Relaxed structures: InN

Films of InN with (110) faces were cut to different thicknesses. Each has the bulk's composition, and bare surfaces. The in-plane lattice was held at the bulk's, and all atoms relaxed.

The (110) surface of InN (F-43m), 3.6 Å film, relaxed in PBE (VASP):
4
Lattice="5.0518 0 0 0 3.5721 0 0 0 14.7861" pbc="T T F"
N 3.646 0 6.481
In 2.669 1.786 6.862
In 0.143 0 7.924
N 1.12 1.786 8.305

The (110) surface of InN (F-43m), 5.4 Å film, relaxed in PBE (VASP):
6
Lattice="5.0518 0 0 0 3.5721 0 0 0 16.5721" pbc="T T F"
N 3.724 0 6.441
In 2.672 1.786 6.651
In 4.986 0 8.286
N 1.167 1.786 8.286
In 2.672 1.786 9.921
N 3.724 0 10.131
